Relaxed structures: TiCo2

In TiCo2, a fraction x of the Co atoms was replaced by Ir. Every composition used one cell of 6 atoms with 4 of these sites, and the atoms and the lattice relaxed.

TiCo2 (Fd-3m), spin-polarized, relaxed in r2SCAN (VASP) (doubtful):
{"group": "Fd-3m", "origin": 2, "cell": {"a": 6.684}, "sites": [["Co", "16d", 0, 0, 0.5], ["Ti", "8a", 0.125, 0.125, 0.125]]}

TiCo2 (Fd-3m), spin-polarized, relaxed in PBEsol (GPAW):
{"group": "Fd-3m", "origin": 2, "cell": {"a": 6.563}, "sites": [["Co", "16d", 0, 0, 0.5], ["Ti", "8a", 0.125, 0.125, 0.125]]}

Ti2Co3Ir (R-3m), unstable to distortion according to a learned potential, relaxed in PBEsol (GPAW):
{"group": "R-3m", "cell": {"a": 4.681, "c": 12.052}, "sites": [["Co", "9e", 0, 0.5, 0], ["Ir", "3b", 0, 0, 0.5], ["Ti", "6c", 0, 0, 0.1217]]}

TiCoIr (Imma), unstable to distortion according to a learned potential, relaxed in r2SCAN (VASP):
{"group": "Imma", "cell": {"a": 4.705, "b": 5.139, "c": 6.845}, "sites": [["Co", "4d", 0.25, 0.25, 0.75], ["Ir", "4a", 0, 0, 0], ["Ti", "4e", 0, 0.25, 0.3817]]}

TiIr2 (Fd-3m), unstable to distortion according to a learned potential, relaxed in PBEsol (GPAW):
{"group": "Fd-3m", "origin": 2, "cell": {"a": 7.196}, "sites": [["Ir", "16d", 0, 0, 0.5], ["Ti", "8a", 0.125, 0.125, 0.125]]}
